Relaxed structures: Pb3ZrTi2O9

In Pb3ZrTi2O9, every Zr atom was replaced by Sn or Hf. Each began in the structure of Pb3ZrTi2O9, and the atoms and the lattice relaxed within its symmetry.

Pb3HfTi2O9 (P4mm), relaxed in PBE (VASP):
{"group": "P4mm", "cell": {"a": 3.932, "c": 13.662}, "sites": [["Hf", "1b", 0.5, 0.5, 0.1974], ["O", "1b", 0.5, 0.5, 0.3385], ["O", "1b", 0.5, 0.5, 0.6628], ["O", "1b", 0.5, 0.5, 0.986], ["O", "2c", 0, 0.5, 0.1538], ["O", "2c", 0, 0.5, 0.5051], ["O", "2c", 0, 0.5, 0.8276], ["Pb", "1a", 0, 0, 0.0368], ["Pb", "1a", 0, 0, 0.3916], ["Pb", "1a", 0, 0, 0.7125], ["Ti", "1b", 0.5, 0.5, 0.5341], ["Ti", "1b", 0.5, 0.5, 0.8575]]}
